Relaxed structures: LaSe

In LaSe, every La atom was replaced by Sc or Y. Each began in the structure of LaSe, and the atoms and the lattice relaxed within its symmetry.

ScSe (Fm-3m), held on the lattice of LaSe, relaxed in r2SCAN (our DFT code):
{"group": "Fm-3m", "cell": {"a": 6.107}, "sites": [["Sc", "4a", 0, 0, 0], ["Se", "4b", 0, 0, 0.5]]}

ScSe (Fm-3m), held on the lattice of LaSe, relaxed in PBE (CP2K):
{"group": "Fm-3m", "cell": {"a": 6.122}, "sites": [["Sc", "4a", 0, 0, 0], ["Se", "4b", 0, 0, 0.5]]}
